Relaxed structures: TiAs2O6F2

In TiAs2O6F2, every F atom was replaced by H, Cl or Br. Each began in the structure of TiAs2O6F2, and the atoms and the lattice relaxed within its symmetry.

TiAs2O6F2 (P-3), relaxed in rVV10 (our DFT code):
{"group": "P-3", "cell": {"a": 5.219, "c": 6.661}, "sites": [["As", "2d", "1/3", "2/3", 0.2342], ["F", "2d", "1/3", "2/3", 0.4945], ["O", "6g", 0.0491, 0.328, 0.1716], ["Ti", "1a", 0, 0, 0]]}

TiAs2O6F2 (P-3), relaxed in SCAN+rVV10 (VASP):
{"group": "P-3", "cell": {"a": 5.149, "c": 6.582}, "sites": [["As", "2d", "1/3", "2/3", 0.2338], ["F", "2d", "1/3", "2/3", 0.4927], ["O", "6g", 0.0485, 0.3288, 0.171], ["Ti", "1a", 0, 0, 0]]}

TiAs2O6F2 (P-3), relaxed in HSE06+D3(BJ) (our DFT code):
{"group": "P-3", "cell": {"a": 5.151, "c": 6.629}, "sites": [["As", "2d", "1/3", "2/3", 0.232], ["F", "2d", "1/3", "2/3", 0.4861], ["O", "6g", 0.0574, 0.3298, 0.1691], ["Ti", "1a", 0, 0, 0]]}

TiAs2O6F2 (P-3), relaxed in LDA (CP2K):
{"group": "P-3", "cell": {"a": 5.075, "c": 6.545}, "sites": [["As", "2d", "1/3", "2/3", 0.2333], ["F", "2d", "1/3", "2/3", 0.4931], ["O", "6g", 0.04, 0.3269, 0.1706], ["Ti", "1a", 0, 0, 0]]}

TiAs2O6H2 (P-3), relaxed in r2SCAN+D3(BJ) (our DFT code):
{"group": "P-3", "cell": {"a": 5.144, "c": 5.684}, "sites": [["As", "2d", "1/3", "2/3", 0.2847], ["H", "2d", "1/3", "2/3", 0.5475], ["O", "6g", 0.0501, 0.3307, 0.1981], ["Ti", "1a", 0, 0, 0]]}

TiAs2O6H2 (P-3), relaxed in SCAN+rVV10 (VASP):
{"group": "P-3", "cell": {"a": 5.148, "c": 5.605}, "sites": [["As", "2d", "1/3", "2/3", 0.2901], ["H", "2d", "1/3", "2/3", 0.5576], ["O", "6g", 0.047, 0.3298, 0.2008], ["Ti", "1a", 0, 0, 0]]}

TiAs2O6H2 (P-3), relaxed in HSE06+D3(BJ) (our DFT code):
{"group": "P-3", "cell": {"a": 5.126, "c": 5.652}, "sites": [["As", "2d", "1/3", "2/3", 0.2852], ["H", "2d", "1/3", "2/3", 0.549], ["O", "6g", 0.0517, 0.3305, 0.1983], ["Ti", "1a", 0, 0, 0]]}

TiAs2O6H2 (P-3), relaxed in LDA (CP2K):
{"group": "P-3", "cell": {"a": 5.046, "c": 5.435}, "sites": [["As", "2d", "1/3", "2/3", 0.3003], ["H", "2d", "1/3", "2/3", 0.5795], ["O", "6g", 0.0333, 0.3284, 0.2048], ["Ti", "1a", 0, 0, 0]]}

TiAs2O6Cl2 (P-3), relaxed in r2SCAN+D3(BJ) (our DFT code):
{"group": "P-3", "cell": {"a": 5.087, "c": 9.648}, "sites": [["As", "2d", "1/3", "2/3", 0.1651], ["Cl", "2d", "1/3", "2/3", 0.3843], ["O", "6g", 0.0438, 0.3307, 0.117], ["Ti", "1a", 0, 0, 0]]}

TiAs2O6Cl2 (P-3), relaxed in SCAN+rVV10 (VASP):
{"group": "P-3", "cell": {"a": 5.088, "c": 9.491}, "sites": [["As", "2d", "1/3", "2/3", 0.1679], ["Cl", "2d", "1/3", "2/3", 0.3906], ["O", "6g", 0.0401, 0.3295, 0.1189], ["Ti", "1a", 0, 0, 0]]}

TiAs2O6Cl2 (P-3), relaxed in HSE06+D3(BJ) (our DFT code):
{"group": "P-3", "cell": {"a": 5.075, "c": 9.475}, "sites": [["As", "2d", "1/3", "2/3", 0.1677], ["Cl", "2d", "1/3", "2/3", 0.3898], ["O", "6g", 0.0462, 0.3302, 0.1189], ["Ti", "1a", 0, 0, 0]]}

TiAs2O6Cl2 (P-3), relaxed in LDA (CP2K):
{"group": "P-3", "cell": {"a": 5.029, "c": 9.294}, "sites": [["As", "2d", "1/3", "2/3", 0.1691], ["Cl", "2d", "1/3", "2/3", 0.3975], ["O", "6g", 0.0333, 0.3276, 0.1201], ["Ti", "1a", 0, 0, 0]]}

TiAs2O6Br2 (P-3), relaxed in r2SCAN+D3(BJ) (our DFT code):
{"group": "P-3", "cell": {"a": 5.538, "c": 6.856}, "sites": [["As", "2d", "1/3", "2/3", 0.2303], ["Br", "2d", "1/3", "2/3", 0.5636], ["O", "6g", 0.1492, 0.3334, 0.1611], ["Ti", "1a", 0, 0, 0]]}

TiAs2O6Br2 (P-3), relaxed in SCAN+rVV10 (VASP):
{"group": "P-3", "cell": {"a": 5.522, "c": 6.902}, "sites": [["As", "2d", "1/3", "2/3", 0.2295], ["Br", "2d", "1/3", "2/3", 0.5608], ["O", "6g", 0.1284, 0.3327, 0.1597], ["Ti", "1a", 0, 0, 0]]}

TiAs2O6Br2 (P-3), relaxed in HSE06+D3(BJ) (our DFT code):
{"group": "P-3", "cell": {"a": 5.501, "c": 6.838}, "sites": [["As", "2d", "1/3", "2/3", 0.2301], ["Br", "2d", "1/3", "2/3", 0.5617], ["O", "6g", 0.1452, 0.3331, 0.1606], ["Ti", "1a", 0, 0, 0]]}

TiAs2O6Br2 (P-3), relaxed in LDA (CP2K):
{"group": "P-3", "cell": {"a": 5.394, "c": 6.965}, "sites": [["As", "2d", "1/3", "2/3", 0.2249], ["Br", "2d", "1/3", "2/3", 0.5554], ["O", "6g", 0.0926, 0.3315, 0.1557], ["Ti", "1a", 0, 0, 0]]}

TiAs2O6H2 (P-3), held on the lattice of TiAs2O6F2, relaxed in rVV10 (our DFT code):
{"group": "P-3", "cell": {"a": 5.219, "c": 6.661}, "sites": [["As", "2d", "1/3", "2/3", 0.2457], ["H", "2d", "1/3", "2/3", 0.4745], ["O", "6g", 0.0482, 0.3274, 0.1743], ["Ti", "1a", 0, 0, 0]]}

TiAs2O6H2 (P-3), held on the lattice of TiAs2O6F2, relaxed in r2SCAN+D3(BJ) (our DFT code):
{"group": "P-3", "cell": {"a": 5.15, "c": 6.641}, "sites": [["As", "2d", "1/3", "2/3", 0.2432], ["H", "2d", "1/3", "2/3", 0.4693], ["O", "6g", 0.0519, 0.3298, 0.1717], ["Ti", "1a", 0, 0, 0]]}

TiAs2O6H2 (P-3), held on the lattice of TiAs2O6F2, relaxed in SCAN+rVV10 (VASP):
{"group": "P-3", "cell": {"a": 5.149, "c": 6.583}, "sites": [["As", "2d", "1/3", "2/3", 0.246], ["H", "2d", "1/3", "2/3", 0.475], ["O", "6g", 0.0481, 0.3286, 0.1734], ["Ti", "1a", 0, 0, 0]]}

TiAs2O6H2 (P-3), held on the lattice of TiAs2O6F2, relaxed in HSE06+D3(BJ) (our DFT code):
{"group": "P-3", "cell": {"a": 5.15, "c": 6.631}, "sites": [["As", "2d", "1/3", "2/3", 0.243], ["H", "2d", "1/3", "2/3", 0.4691], ["O", "6g", 0.0565, 0.3295, 0.1714], ["Ti", "1a", 0, 0, 0]]}

TiAs2O6H2 (P-3), held on the lattice of TiAs2O6F2, relaxed in LDA (CP2K):
{"group": "P-3", "cell": {"a": 5.076, "c": 6.542}, "sites": [["As", "2d", "1/3", "2/3", 0.2456], ["H", "2d", "1/3", "2/3", 0.4773], ["O", "6g", 0.0394, 0.3261, 0.1735], ["Ti", "1a", 0, 0, 0]]}
